Relaxed structures: CaMoO4

Biaxial strain was applied to CaMoO4 in the (001) plane. Positive strain is tensile. The atoms and the rest of the lattice relaxed, so that the only stress is the imposed one.

CaMoO4 (I41/a), -0.5% biaxial strain in the (001) plane, relaxed in r2SCAN:
{"group": "I4_1/a", "origin": 2, "cell": {"a": 5.2, "c": 11.426}, "sites": [["Ca", "4b", 0, 0.25, 0.625], ["Mo", "4a", 0, 0.25, 0.125], ["O", "16f", 0.1515, 0.4932, 0.2095]]}

CaMoO4 (I41/a), -0.5% biaxial strain in the (001) plane, relaxed in PBEsol:
{"group": "I4_1/a", "origin": 2, "cell": {"a": 5.179, "c": 11.349}, "sites": [["Ca", "4b", 0, 0.25, 0.625], ["Mo", "4a", 0, 0.25, 0.125], ["O", "16f", 0.1529, 0.4938, 0.2103]]}

CaMoO4 (I41/a), -1% biaxial strain in the (001) plane, relaxed in r2SCAN:
{"group": "I4_1/a", "origin": 2, "cell": {"a": 5.174, "c": 11.472}, "sites": [["Ca", "4b", 0, 0.25, 0.625], ["Mo", "4a", 0, 0.25, 0.125], ["O", "16f", 0.1523, 0.494, 0.2093]]}

CaMoO4 (I41/a), -1.5% biaxial strain in the (001) plane, relaxed in r2SCAN:
{"group": "I4_1/a", "origin": 2, "cell": {"a": 5.148, "c": 11.518}, "sites": [["Ca", "4b", 0, 0.25, 0.625], ["Mo", "4a", 0, 0.25, 0.125], ["O", "16f", 0.1531, 0.4947, 0.2091]]}

CaMoO4 (I41/a), -1.5% biaxial strain in the (001) plane, relaxed in PBEsol:
{"group": "I4_1/a", "origin": 2, "cell": {"a": 5.127, "c": 11.443}, "sites": [["Ca", "4b", 0, 0.25, 0.625], ["Mo", "4a", 0, 0.25, 0.125], ["O", "16f", 0.1545, 0.4953, 0.2099]]}

CaMoO4 (I41/a), -1.5% biaxial strain in the (001) plane, other dimensions held, relaxed in r2SCAN:
{"group": "I4_1/a", "origin": 2, "cell": {"a": 5.148, "c": 11.383}, "sites": [["Ca", "4b", 0, 0.25, 0.625], ["Mo", "4a", 0, 0.25, 0.125], ["O", "16f", 0.1543, 0.4941, 0.21]]}

CaMoO4 (I41/a), -1.5% biaxial strain in the (001) plane, other dimensions held, relaxed in PBEsol:
{"group": "I4_1/a", "origin": 2, "cell": {"a": 5.127, "c": 11.305}, "sites": [["Ca", "4b", 0, 0.25, 0.625], ["Mo", "4a", 0, 0.25, 0.125], ["O", "16f", 0.1559, 0.4945, 0.2108]]}
